Relaxed structures from a DFT study of Zn on Ti's site in TiO2 (I41/amd)

They can include metastable forms and reference structures, such as a clean host or a free molecule. Learned potentials proposed many of the starting structures, and made any amorphous part.

A periodic cell (O48Ti23Zn, charge -2), relaxed in r2SCAN:
72
Lattice="0 0 9.58 -7.5551 7.5551 0 -9.4438 -1.8888 4.79" pbc="T T T"
Ti -3.737 2.829 1.22
Ti -7.558 6.653 1.173
O -5.67 2.841 1.614
O -9.447 6.606 1.599
O -3.805 2.83 3.217
O -7.559 2.859 3.179
O -11.336 6.614 3.186
O -7.551 6.645 3.185
Ti -5.669 -0.939 3.592
Ti -9.438 2.788 3.589
Ti -5.66 2.829 3.588
Ti -9.44 6.601 3.599
O -9.438 0.942 3.811
O -5.692 0.94 4.001
O -1.924 0.949 4.005
O -13.215 4.72 4.001
O -9.436 4.748 3.968
O -5.673 4.726 3.999
O -9.446 -0.996 5.521
O -9.45 2.883 5.524
O -5.665 -0.947 5.58
O -13.239 2.838 5.58
O -5.669 2.837 5.585
O -9.457 6.614 5.571
Zn -9.446 0.944 5.989
Ti -5.708 0.947 6.014
Ti -1.902 0.933 5.989
Ti -13.221 4.721 5.987
Ti -9.44 4.68 5.962
Ti -5.668 4.722 5.986
O -3.776 0.948 6.405
O -15.107 4.721 6.397
O -11.336 4.739 6.395
O -7.553 4.745 6.389
O -7.505 0.946 6.453
O -11.384 0.95 6.453
O -5.636 0.938 8.008
O -1.882 0.905 7.968
O -13.219 4.712 7.974
O -9.445 4.673 7.974
O -5.66 4.696 7.974
O -9.444 0.938 8.167
Ti -11.297 0.936 8.387
Ti -3.787 0.946 8.379
Ti -7.597 0.951 8.387
Ti -15.115 4.728 8.384
Ti -11.327 4.716 8.383
Ti -7.559 4.729 8.386
O -7.508 -0.952 8.798
O -11.36 2.839 8.798
O -7.512 2.827 8.795
O -3.732 2.835 8.793
O -11.309 6.604 8.789
O -7.545 6.582 8.757
O -11.359 0.948 10.41
O -7.541 0.943 10.41
O -3.794 0.941 10.376
O -15.105 4.718 10.369
O -11.353 4.729 10.368
O -7.555 4.72 10.361
Ti -7.565 -0.931 10.778
Ti -11.323 2.821 10.778
Ti -7.544 2.847 10.776
Ti -11.33 6.61 10.778
O -9.441 -0.96 11.144
O -9.448 2.86 11.146
O -5.66 -0.943 11.187
O -13.229 2.849 11.185
O -7.546 -0.985 12.757
O -11.339 2.861 12.758
Ti -9.45 -0.911 13.166
Ti -13.218 2.827 13.171

A periodic cell (O48Ti23Zn), relaxed in r2SCAN:
72
Lattice="0 0 9.58 -7.5551 7.5551 0 -9.4438 -1.8888 4.79" pbc="T T T"
Ti -3.738 2.831 1.24
Ti -7.546 6.36 1.262
O -5.669 2.804 1.633
O -9.386 6.76 1.583
O -7.566 2.837 3.194
O -11.317 6.606 3.166
O -7.543 6.594 3.218
O -3.825 2.799 3.259
Ti -5.65 -0.962 3.588
O -9.442 0.846 3.639
Ti -5.665 2.796 3.612
Ti -9.445 2.938 3.589
Ti -9.445 6.678 3.591
O -9.434 4.772 3.922
O -5.734 0.909 4.009
O -1.933 0.96 3.993
O -13.183 4.711 4.011
O -5.673 4.701 4.007
O -9.51 0 4.855
O -9.412 2.919 5.47
O -9.484 6.606 5.549
O -5.645 -0.964 5.58
O -13.3 2.834 5.593
O -5.713 2.816 5.604
Ti -5.728 0.912 6.021
Ti -1.971 0.957 5.969
Ti -13.216 4.715 5.986
Ti -9.455 4.741 5.973
Ti -5.649 4.678 5.991
Zn -9.454 1.25 6.324
O -3.809 0.96 6.387
O -11.328 4.704 6.398
O -15.139 4.808 6.385
O -7.554 4.766 6.432
O -7.511 0.893 6.506
O -11.408 1.019 6.52
O -1.896 0.786 7.899
O -5.628 0.945 8.033
O -13.217 4.681 7.962
O -9.439 4.708 7.974
O -5.674 4.715 8.003
O -9.445 0.935 8.276
Ti -7.563 0.894 8.407
Ti -11.349 0.968 8.433
Ti -3.786 0.954 8.387
Ti -7.547 4.648 8.372
Ti -15.093 4.69 8.386
Ti -11.329 4.721 8.398
O -7.481 -0.984 8.784
O -11.37 2.849 8.828
O -7.523 2.825 8.82
O -3.688 2.831 8.799
O -11.341 6.596 8.794
O -7.542 6.618 8.951
O -11.395 0.946 10.436
O -7.502 0.887 10.423
O -3.772 0.949 10.369
O -15.077 4.68 10.36
O -11.261 4.731 10.393
O -7.59 4.636 10.45
Ti -7.484 -1.017 10.747
Ti -7.53 2.692 10.834
Ti -11.323 2.836 10.806
Ti -11.299 6.626 10.764
O -9.433 -1.002 11.035
O -5.622 -0.956 11.167
O -13.233 2.834 11.205
O -9.447 2.759 11.178
O -7.525 -1.103 12.702
O -11.339 2.88 12.778
Ti -9.439 -1.111 12.92
Ti -13.214 2.82 13.191

A periodic cell (O48Ti23Zn, charge +2), relaxed in r2SCAN:
72
Lattice="0 0 9.58 -7.5551 7.5551 0 -9.4438 -1.8888 4.79" pbc="T T T"
Ti -3.764 2.836 1.232
Ti -7.54 6.336 1.271
O -5.679 2.804 1.625
O -9.382 6.779 1.575
O -7.579 2.722 3.205
O -3.815 2.807 3.237
O -11.311 6.615 3.165
O -7.541 6.606 3.212
Ti -5.631 -0.969 3.596
Ti -5.676 2.792 3.615
Ti -9.452 3.047 3.563
Ti -9.437 6.726 3.574
O -9.408 4.818 3.901
O -5.691 0.905 4.019
O -1.937 0.977 4.018
O -13.169 4.704 3.997
O -5.71 4.677 3.998
O -9.401 0.151 4.795
O -9.423 2.948 5.436
O -5.676 -0.968 5.58
O -13.282 2.828 5.597
O -5.711 2.803 5.602
O -9.501 6.617 5.556
Ti -5.725 0.907 6.007
Ti -1.982 0.957 5.986
Ti -13.212 4.708 5.989
Ti -5.65 4.664 6.001
Ti -9.454 4.779 5.999
O -3.814 0.94 6.398
Zn -9.465 1.361 6.395
O -11.329 4.716 6.401
O -15.138 4.781 6.38
O -7.552 4.756 6.439
O -7.558 0.891 6.504
O -11.364 0.975 6.506
O -1.872 0.896 7.944
O -5.649 0.936 8.024
O -13.219 4.672 7.962
O -9.438 4.695 7.974
O -5.671 4.703 8.006
O -9.453 0.942 8.278
Ti -7.556 0.858 8.423
Ti -3.807 0.958 8.393
Ti -7.548 4.612 8.375
Ti -15.093 4.667 8.38
Ti -11.339 4.732 8.394
Ti -11.385 0.979 8.451
O -7.476 -1.005 8.79
O -7.52 2.798 8.819
O -3.71 2.829 8.806
O -11.368 2.85 8.825
O -11.311 6.609 8.787
O -7.547 6.6 8.938
O -11.356 0.945 10.448
O -7.557 0.86 10.424
O -3.796 0.955 10.377
O -15.049 4.657 10.361
O -11.277 4.738 10.394
O -7.59 4.616 10.456
Ti -7.448 -1.05 10.743
Ti -7.548 2.669 10.819
Ti -11.328 2.85 10.795
Ti -11.284 6.625 10.763
O -9.433 -1.109 11.046
O -5.621 -0.964 11.168
O -13.225 2.812 11.208
O -9.449 2.804 11.164
O -7.538 -1.035 12.726
O -11.32 2.837 12.789
Ti -9.431 -1.194 12.881
O -9.485 0.865 13.204
Ti -13.226 2.814 13.19

A periodic cell (O48Ti23Zn, charge +4, atomic moments summing to 1.7 μB), relaxed in r2SCAN:
72
Lattice="0 0 9.58 -7.5551 7.5551 0 -9.4438 -1.8888 4.79" pbc="T T T"
Ti -3.836 2.76 1.194
Ti -7.526 6.438 1.225
O -5.72 2.929 1.649
O -9.387 6.829 1.55
O -11.295 6.653 3.138
O -7.609 2.763 3.205
O -7.537 6.61 3.185
O -3.859 2.821 3.268
Ti -5.641 -0.962 3.421
Ti -9.497 2.9 3.63
Ti -5.752 2.864 3.578
Ti -9.417 6.664 3.577
O -9.448 4.77 3.925
O -9.506 0.876 4.014
O -5.629 0.877 4.042
O -1.749 1.014 3.971
O -5.715 4.697 4.052
O -13.176 4.816 4.113
O -9.431 6.677 5.52
O -13.139 2.783 5.6
O -5.836 2.843 5.637
O -9.402 2.973 5.551
O -8.63 -0.794 5.763
O -6.284 -0.85 5.761
Ti -1.816 0.996 5.917
Ti -5.437 1.106 5.926
Zn -9.713 1.151 5.967
Ti -13.217 4.529 6.025
Ti -9.472 4.797 5.971
Ti -5.691 4.754 6.046
O -7.491 -0.313 6.256
O -3.729 0.928 6.312
O -15.102 4.537 6.422
O -11.373 4.885 6.378
O -7.57 4.857 6.431
O -11.486 0.779 6.477
O -5.76 0.971 7.807
O -1.91 0.94 7.94
O -9.281 1 7.936
O -13.23 4.687 8.007
O -9.458 4.783 7.957
O -5.69 4.788 8.029
Ti -3.737 0.942 8.375
Ti -11.488 0.982 8.374
Ti -15.112 4.678 8.398
Ti -11.34 4.747 8.374
Ti -7.601 4.797 8.357
Ti -7.455 0.983 8.603
O -7.589 -0.94 8.793
O -11.267 2.841 8.751
O -3.83 2.843 8.772
O -7.612 2.862 8.769
O -11.351 6.635 8.755
O -7.575 6.747 8.926
O -3.928 0.935 10.308
O -11.416 0.975 10.378
O -7.431 0.955 10.433
O -15.109 4.717 10.385
O -11.275 4.739 10.358
O -7.672 4.697 10.395
Ti -11.225 6.6 10.738
Ti -7.506 -1.016 10.757
Ti -11.332 2.839 10.77
Ti -7.62 2.833 10.841
O -5.631 -1.002 11.139
O -9.413 -0.845 11.141
O -9.471 2.777 11.185
O -13.248 2.853 11.204
O -7.531 -0.966 12.706
O -11.357 2.858 12.769
Ti -9.428 -0.856 13.023
Ti -13.224 2.829 13.157

A periodic cell (O48Ti23Zn, charge +1, atomic moments summing to 0.9 μB), relaxed in r2SCAN:
72
Lattice="0 0 9.58 -7.5551 7.5551 0 -9.4438 -1.8888 4.79" pbc="T T T"
Ti -3.747 2.832 1.249
Ti -7.536 6.335 1.281
O -5.682 2.795 1.648
O -9.375 6.794 1.576
O -7.587 2.747 3.212
O -11.311 6.629 3.165
O -7.537 6.621 3.216
O -3.822 2.825 3.258
Ti -5.631 -0.961 3.604
Ti -5.674 2.787 3.619
Ti -9.445 3.079 3.555
Ti -9.437 6.742 3.576
O -9.413 4.842 3.901
O -5.717 0.906 4.022
O -1.947 0.989 4.018
O -13.178 4.709 4.012
O -5.713 4.686 4.012
O -9.463 0.135 4.77
O -9.417 2.972 5.431
O -5.641 -0.966 5.586
O -13.283 2.831 5.604
O -5.718 2.809 5.616
O -9.508 6.629 5.551
Ti -5.745 0.91 6.03
Ti -2.001 0.976 5.987
Ti -13.211 4.713 5.991
Ti -5.644 4.671 6.004
Ti -9.452 4.788 6.002
O -3.813 0.953 6.407
Zn -9.463 1.371 6.377
O -11.327 4.712 6.408
O -15.139 4.803 6.385
O -7.549 4.775 6.447
O -7.544 0.848 6.496
O -11.391 0.961 6.508
O -1.874 0.875 7.938
O -5.649 0.952 8.029
O -13.218 4.673 7.969
O -9.434 4.707 7.976
O -5.67 4.703 8.012
O -9.452 0.939 8.285
Ti -7.582 0.869 8.414
Ti -11.36 0.987 8.434
Ti -3.811 0.963 8.402
Ti -7.541 4.616 8.384
Ti -15.086 4.671 8.396
Ti -11.333 4.733 8.403
O -7.469 -0.997 8.799
O -7.526 2.805 8.824
O -3.706 2.832 8.814
O -11.364 2.857 8.83
O -11.325 6.609 8.792
O -7.544 6.593 8.94
O -7.541 0.865 10.432
O -3.806 0.949 10.375
O -11.364 0.952 10.449
O -15.041 4.667 10.364
O -11.267 4.739 10.395
O -7.577 4.617 10.463
Ti -7.449 -1.03 10.748
Ti -7.538 2.67 10.837
Ti -11.322 2.841 10.805
Ti -11.287 6.629 10.766
O -9.434 -1.117 11.02
O -5.62 -0.971 11.183
O -13.222 2.825 11.218
O -9.446 2.81 11.167
O -7.542 -1.048 12.73
Ti -9.434 -1.232 12.842
O -11.318 2.834 12.792
O -9.448 0.831 13.218
Ti -13.214 2.817 13.2

A periodic cell (O48Ti23Zn, charge +3, atomic moments summing to 0.9 μB), relaxed in r2SCAN:
72
Lattice="0 0 9.58 -7.5551 7.5551 0 -9.4438 -1.8888 4.79" pbc="T T T"
Ti -3.803 2.768 1.208
Ti -7.529 6.469 1.241
O -5.702 2.901 1.644
O -9.396 6.841 1.564
O -11.307 6.635 3.141
O -7.58 2.772 3.211
O -3.799 2.836 3.238
O -7.537 6.645 3.201
Ti -5.659 -0.943 3.439
Ti -9.465 2.91 3.622
Ti -5.687 2.869 3.568
Ti -9.425 6.665 3.584
O -9.441 4.769 3.939
O -9.527 0.873 3.995
O -5.624 0.89 4.028
O -1.83 0.994 3.99
O -5.695 4.705 4.051
O -13.16 4.817 4.111
O -9.382 2.948 5.547
O -9.429 6.66 5.538
O -13.147 2.791 5.596
O -5.829 2.845 5.622
O -6.278 -0.869 5.722
O -8.659 -0.789 5.71
Ti -1.847 0.987 5.926
Zn -9.628 1.106 5.943
Ti -5.481 1.098 5.942
Ti -13.219 4.543 6.028
Ti -9.46 4.777 5.989
Ti -5.688 4.755 6.046
O -7.49 -0.331 6.249
O -3.764 0.918 6.323
O -11.444 0.785 6.43
O -15.105 4.539 6.429
O -7.564 4.825 6.449
O -11.366 4.876 6.381
O -5.842 0.984 7.783
O -1.94 0.949 7.948
O -9.307 0.994 7.885
O -13.225 4.677 7.998
O -9.456 4.767 7.966
O -5.677 4.837 8.026
Ti -11.343 0.979 8.333
Ti -3.785 0.951 8.371
Ti -15.102 4.696 8.411
Ti -11.339 4.745 8.382
Ti -7.583 4.77 8.386
Ti -7.617 0.986 8.556
O -7.508 -0.96 8.822
O -11.297 2.849 8.772
O -3.848 2.847 8.766
O -7.525 2.903 8.834
O -11.379 6.64 8.758
O -7.595 6.743 8.928
O -3.922 0.941 10.307
O -11.349 0.969 10.365
O -7.577 0.952 10.419
O -15.117 4.713 10.396
O -11.281 4.75 10.365
O -7.671 4.725 10.432
Ti -7.512 -0.997 10.744
Ti -11.24 6.608 10.747
Ti -11.323 2.831 10.768
Ti -7.594 2.831 10.832
O -5.644 -0.963 11.15
O -9.436 -0.911 11.15
O -13.237 2.833 11.203
O -9.463 2.824 11.195
O -7.544 -0.97 12.711
O -11.346 2.849 12.774
Ti -9.435 -0.889 13.024
Ti -13.212 2.833 13.156

A periodic cell (O48Ti23Zn, charge +3, atomic moments summing to 2.6 μB), relaxed in r2SCAN:
72
Lattice="0 0 9.58 -7.5551 7.5551 0 -9.4438 -1.8888 4.79" pbc="T T T"
Ti -3.85 2.838 1.203
Ti -7.533 6.403 1.27
O -9.401 6.822 1.563
O -5.72 2.886 1.651
O -7.604 2.728 3.21
O -7.536 6.633 3.202
O -11.311 6.659 3.15
O -3.815 2.869 3.25
Ti -5.631 -0.958 3.573
Ti -5.695 2.834 3.605
Ti -9.461 3.017 3.582
Ti -9.434 6.713 3.566
O -9.444 4.824 3.906
O -9.472 0.856 3.972
O -5.645 0.933 3.982
O -1.83 1.018 3.992
O -13.187 4.727 3.995
O -5.716 4.705 4.039
O -9.318 3.005 5.493
O -9.489 6.677 5.538
O -5.663 -0.949 5.585
O -13.177 2.823 5.58
O -5.827 2.8 5.615
O -8.878 -0.745 5.909
Ti -5.448 0.958 5.925
Ti -1.856 1.003 5.916
Zn -9.768 1.259 5.944
Ti -13.193 4.68 5.994
Ti -5.673 4.689 6.019
Ti -9.437 4.807 5.998
O -7.772 -0.264 6.243
O -11.486 0.772 6.439
O -3.728 1.008 6.366
O -15.094 4.635 6.405
O -11.317 4.744 6.393
O -7.55 4.846 6.443
O -5.862 0.941 7.762
O -9.359 1.055 7.906
O -1.907 1.029 8.005
O -13.213 4.707 7.976
O -9.433 4.785 7.979
O -5.676 4.776 8.011
Ti -11.362 1.01 8.35
Ti -3.823 0.972 8.402
Ti -15.076 4.679 8.398
Ti -7.554 4.712 8.375
Ti -11.325 4.752 8.381
Ti -7.652 0.958 8.546
O -7.533 -0.966 8.821
O -3.887 2.834 8.781
O -11.317 2.865 8.784
O -7.514 2.868 8.828
O -11.354 6.649 8.751
O -7.556 6.711 8.946
O -3.945 0.953 10.322
O -7.624 0.921 10.412
O -11.288 0.979 10.364
O -15.062 4.692 10.395
O -7.636 4.684 10.428
O -11.301 4.761 10.372
Ti -7.454 -1.037 10.757
Ti -7.593 2.779 10.831
Ti -11.337 2.853 10.769
Ti -11.282 6.631 10.755
O -9.435 -1.041 11.13
O -5.648 -0.964 11.181
O -13.228 2.797 11.194
O -9.464 2.884 11.175
O -7.558 -0.907 12.78
O -11.327 2.77 12.792
Ti -9.45 -1.017 12.96
Ti -13.223 2.838 13.17

A periodic cell (O48Ti23Zn), relaxed in r2SCAN:
72
Lattice="0 0 9.58 -7.5551 7.5551 0 -9.4438 -1.8888 4.79" pbc="T T T"
Ti -3.673 2.866 1.213
Ti -7.568 6.582 1.219
O -5.615 2.868 1.598
O -9.459 6.586 1.651
O -7.514 2.735 3.14
O -3.756 2.827 3.194
O -7.596 6.514 3.23
O -11.318 6.558 3.245
Ti -9.395 2.577 3.363
Ti -5.678 -0.935 3.619
Ti -5.614 2.819 3.585
Ti -9.464 6.787 3.611
O -9.435 0.894 3.964
O -5.629 0.937 4.014
O -1.891 0.986 3.957
O -13.196 4.728 4.025
O -5.672 4.701 4.014
O -9.295 4.449 4.179
O -9.637 3.345 5.182
O -9.474 -1.074 5.556
O -5.741 -0.938 5.602
O -5.646 2.836 5.586
O -13.207 2.868 5.586
O -9.43 6.681 5.566
Zn -9.419 0.818 6.004
Ti -5.721 0.956 6.02
Ti -13.248 4.74 6.018
Ti -5.67 4.7 5.998
Ti -1.902 1.056 6.052
Ti -9.444 4.956 6.21
O -7.534 1.047 6.436
O -3.773 0.952 6.418
O -11.306 1.111 6.42
O -15.127 4.698 6.436
O -7.564 4.707 6.447
O -11.357 4.879 6.472
O -5.645 0.913 8.004
O -1.88 0.916 7.976
O -13.251 4.707 8.019
O -5.636 4.698 7.996
O -9.448 4.736 8.066
O -9.432 0.952 8.164
Ti -7.59 0.913 8.385
Ti -3.803 0.975 8.395
Ti -11.275 1.051 8.363
Ti -15.153 4.699 8.416
Ti -7.495 4.667 8.427
Ti -11.408 4.78 8.429
O -7.562 -0.976 8.798
O -7.482 2.805 8.788
O -3.72 2.849 8.799
O -11.35 2.886 8.786
O -7.533 6.548 8.77
O -11.328 6.637 8.838
O -7.487 0.915 10.387
O -11.387 0.975 10.374
O -3.733 0.968 10.407
O -15.142 4.706 10.391
O -11.352 4.749 10.406
O -7.56 4.682 10.383
Ti -7.56 -0.951 10.79
Ti -7.444 2.8 10.755
Ti -11.367 2.886 10.769
Ti -11.335 6.651 10.814
O -9.428 2.763 11.074
O -9.439 -0.916 11.183
O -5.654 -0.936 11.22
O -13.237 2.868 11.178
O -11.324 2.839 12.703
O -7.552 -0.988 12.777
Ti -9.431 -1.033 13.205
Ti -13.192 2.858 13.184

A periodic cell (O96Ti47Zn, charge -2), relaxed in r2SCAN:
144
Lattice="0 -7.5551 9.58 0 7.5551 9.58 -11.3326 -7.5551 0" pbc="T T T"
O -3.781 -2.833 0.792
Ti -11.329 -8.461 1.168
Ti -7.596 -4.722 1.229
O -5.654 -4.721 1.616
O -1.891 -0.953 1.605
O -11.33 -8.48 3.184
O -7.528 -4.724 3.215
O -3.765 -4.723 3.192
O -3.777 -0.945 3.187
Ti -9.448 -8.491 3.59
Ti -9.485 -4.719 3.584
Ti -5.675 -4.721 3.59
Ti -5.664 -0.944 3.595
Ti -1.879 -0.939 3.591
O -9.414 -6.615 4.007
O -5.652 -6.614 4.004
O -5.652 -2.83 4.004
O -1.882 -2.83 3.995
O -1.913 0.94 4.007
O -9.439 -8.499 5.581
O -9.417 -4.721 5.61
O -5.669 -4.722 5.591
O -1.888 -4.721 5.583
O -5.668 -0.944 5.587
O -1.896 -0.945 5.58
O -1.921 2.833 5.609
Ti -9.455 -10.384 5.987
Ti -9.444 -6.603 5.985
Ti -5.663 -6.609 5.99
Ti -9.444 -2.841 5.987
Ti -5.663 -2.836 5.99
Ti -1.879 -2.829 5.989
Ti -1.891 0.952 5.987
O -7.551 -6.62 6.397
O -3.78 -6.606 6.393
O -7.55 -2.821 6.397
O -3.78 -2.834 6.393
O -0.001 -2.813 6.366
O -3.785 0.935 6.397
O -0.001 0.95 6.383
O -0.002 4.718 6.382
O -9.439 -10.362 7.968
O -9.438 -6.607 7.975
O -5.662 -6.607 7.979
O -1.895 -6.638 7.968
O -9.438 -2.839 7.975
O -5.662 -2.839 7.979
O -1.896 -2.806 7.967
O -5.673 0.949 7.979
O -1.897 0.948 7.975
O -1.897 4.715 7.975
Ti -7.565 -10.393 8.388
Ti -7.558 -6.609 8.383
Ti -3.772 -6.604 8.387
Ti -0.004 -6.572 8.394
Ti 0 -2.874 8.395
Ti -7.557 -2.832 8.383
Ti -3.77 -2.837 8.387
Ti -3.781 0.946 8.383
Ti -0.003 0.936 8.386
Ti -7.566 0.952 8.388
Ti -0.003 4.73 8.385
O 0 -4.722 8.604
O -11.331 -8.478 8.76
O -7.547 -8.497 8.79
O -3.782 -8.502 8.79
O -11.331 -4.722 8.777
O -7.548 -4.722 8.789
O -3.756 -4.721 8.791
O -11.331 -0.966 8.759
O -7.547 -0.946 8.79
O -3.783 -0.941 8.79
O -3.782 2.833 8.79
O 0 -6.662 10.319
O -0.001 -2.782 10.32
O -7.545 -10.385 10.372
O -7.553 -6.611 10.372
O -3.789 -6.614 10.371
O -7.552 -2.833 10.371
O -3.787 -2.829 10.371
O -7.546 0.941 10.372
O -3.781 0.944 10.372
O -0.001 0.952 10.359
O -0.001 4.715 10.359
Ti -11.329 -8.538 10.748
Zn -11.331 -12.277 10.778
Ti -7.555 -8.503 10.779
Ti -3.771 -8.498 10.779
Ti -11.33 -4.722 10.763
Ti -7.543 -4.723 10.785
Ti -3.733 -4.723 10.805
Ti -7.554 -0.942 10.779
Ti -3.771 -0.948 10.779
Ti -3.784 2.832 10.786
O -9.392 -12.276 11.237
O -9.437 -8.489 11.186
O -5.664 -8.499 11.189
O -9.442 -4.72 11.184
O -5.675 -4.721 11.195
O -1.939 -4.722 11.236
O -9.437 -0.952 11.185
O -5.664 -0.944 11.189
O -1.891 -0.934 11.185
O -1.887 2.834 11.184
O -11.33 -8.52 12.765
O -7.55 -8.502 12.767
O -11.33 -4.723 12.765
O -7.563 -4.723 12.772
O -3.801 -4.723 12.793
O -7.55 -0.944 12.767
O -3.777 -0.946 12.767
O 0.001 -4.722 12.954
Ti -9.448 -8.504 13.171
Ti -9.446 -4.721 13.172
Ti -5.654 -4.721 13.17
Ti -1.849 -4.724 13.164
Ti -1.879 -0.951 13.17
Ti -5.664 -0.944 13.175
Ti -1.882 2.833 13.172
O -9.413 -10.384 13.587
O -9.442 -6.614 13.575
O -5.673 -6.614 13.584
O -9.442 -2.83 13.576
O -5.673 -2.83 13.584
O -1.913 -2.828 13.587
O -1.883 0.941 13.576
O -9.44 -8.498 15.161
O -9.448 -4.722 15.163
O -5.668 -4.722 15.17
O -5.668 -0.944 15.167
O -1.897 -0.944 15.161
Ti -9.455 -6.615 15.569
Ti -5.672 -6.609 15.57
Ti -5.671 -2.836 15.57
Ti -1.891 -2.842 15.565
Ti -1.88 0.94 15.567
O -0.002 0.926 15.946
O -7.555 -6.606 15.973
O -7.554 -2.836 15.973
O -3.784 -2.821 15.977
O -9.439 -6.638 17.548
O -5.673 -2.839 17.559
Ti -3.78 -2.833 17.963
O -7.574 -4.722 18.373

A periodic cell (O96Ti47Zn), relaxed in r2SCAN:
144
Lattice="0 -7.5551 9.58 0 7.5551 9.58 -11.3326 -7.5551 0" pbc="T T T"
O -3.79 -2.829 0.788
Ti -11.328 -8.485 1.202
Ti -7.617 -4.713 1.217
O -5.672 -4.711 1.604
O -1.893 -0.97 1.596
O -11.33 -8.491 3.177
O -7.549 -4.741 3.197
O -3.782 -4.733 3.178
O -3.776 -0.931 3.178
Ti -9.443 -8.491 3.575
Ti -9.481 -4.719 3.596
Ti -5.692 -4.723 3.579
Ti -5.643 -0.939 3.6
Ti -1.889 -0.926 3.569
O -9.429 -6.615 4.005
O -5.662 -6.608 4.008
O -5.659 -2.832 3.996
O -1.912 -2.83 3.95
O -1.901 0.949 4.001
O -9.452 -8.508 5.564
O -9.427 -4.733 5.623
O -5.686 -4.721 5.584
O -1.926 -4.716 5.562
O -5.668 -0.94 5.58
O -1.88 -0.943 5.556
O -1.901 2.833 5.619
Ti -9.368 -10.392 5.918
Ti -1.943 -2.817 5.926
Ti -9.44 -6.62 5.983
Ti -5.664 -6.602 5.996
Ti -9.423 -2.856 6.002
Ti -5.677 -2.837 5.976
Ti -1.897 0.95 5.973
O -11.324 -10.452 6.245
O -7.566 -6.624 6.411
O -3.787 -6.591 6.403
O -11.328 -2.824 6.38
O -7.548 -2.825 6.405
O -3.799 -2.819 6.366
O -3.768 0.936 6.407
O -0.004 0.948 6.403
O -9.419 -10.449 7.893
O -1.889 -2.818 7.882
O -9.475 -6.699 7.997
O -5.672 -6.606 7.991
O -1.888 -6.623 7.97
O -9.434 -2.843 7.984
O -5.655 -2.843 7.978
O -5.661 0.944 7.983
O -1.867 0.862 7.999
O -1.892 4.725 7.98
Ti -11.312 -10.622 8.119
Ti -11.328 -2.784 8.333
Ti -7.541 -10.399 8.374
Ti -7.563 -6.623 8.39
Ti -3.778 -6.59 8.39
Ti -7.538 -2.836 8.396
Ti -3.765 -2.825 8.374
Ti -3.779 0.942 8.389
Ti -7.554 0.955 8.388
Ti -0.013 1.09 8.37
O 0 -4.747 8.737
O -11.324 -0.968 8.734
O -0.005 2.849 8.733
O -7.562 -8.511 8.788
O -3.784 -8.491 8.787
O -7.574 -4.732 8.783
O -3.741 -4.706 8.786
O -7.546 -0.943 8.789
O -3.768 -0.945 8.794
O -3.752 2.831 8.781
O -11.187 -8.771 8.964
O -0.16 -2.324 9.956
O -11.329 -14.272 10.312
O -11.325 -6.552 10.343
O -0.001 4.715 10.332
O -7.542 -10.378 10.36
O -7.564 -6.619 10.373
O -3.74 -6.597 10.374
O -7.535 -2.836 10.372
O -3.769 -2.809 10.364
O -7.585 0.949 10.375
O -3.798 0.948 10.369
Zn -11.321 -12.384 10.795
Ti -7.546 -8.508 10.778
Ti -3.777 -8.487 10.764
Ti -7.519 -4.726 10.777
Ti -3.7 -4.701 10.794
Ti -7.55 -0.939 10.768
Ti -3.785 -0.938 10.785
Ti -3.808 2.836 10.777
Ti -0.002 2.918 10.825
Ti -11.329 -8.269 11.002
O -9.431 -12.166 11.224
O -9.444 -8.498 11.24
O -5.665 -8.482 11.181
O -9.439 -4.717 11.171
O -5.653 -4.716 11.176
O -1.883 -4.6 11.221
O -9.434 -0.978 11.178
O -5.665 -0.926 11.188
O -1.891 2.832 11.172
O -1.9 -0.841 11.254
O -7.533 -8.503 12.778
O -11.331 -4.713 12.758
O -7.543 -4.741 12.756
O -3.773 -4.73 12.772
O -3.801 -0.958 12.788
O -7.555 -0.93 12.763
O -11.327 -12.268 12.944
O -11.33 -8.474 12.865
Ti -9.412 -4.739 13.15
Ti -9.379 -8.516 13.226
Ti -5.633 -4.726 13.152
Ti -1.84 -4.698 13.173
Ti -5.691 -0.935 13.187
Ti -1.957 -0.933 13.228
Ti -1.917 2.834 13.159
O -9.408 -2.836 13.533
O -9.403 -10.387 13.611
O -9.431 -6.618 13.572
O -5.66 -6.61 13.582
O -5.673 -2.833 13.574
O -1.912 -2.819 13.606
O -1.9 0.95 13.586
O -9.399 -4.729 15.133
O -9.418 -8.498 15.19
O -5.644 -4.724 15.159
O -5.66 -0.939 15.165
O -1.911 -0.932 15.196
Ti -5.64 -2.839 15.547
Ti -9.44 -6.606 15.567
Ti -5.667 -6.604 15.568
Ti -1.897 -2.84 15.577
Ti -1.888 0.963 15.577
O -11.33 -6.589 15.947
O -7.522 -2.818 15.944
O -7.544 -6.599 15.978
O -3.776 -2.822 15.978
O -9.439 -6.62 17.545
O -5.663 -2.847 17.552
Ti -11.329 -6.646 17.958
Ti -3.78 -2.829 17.972
O -7.559 -4.721 18.37
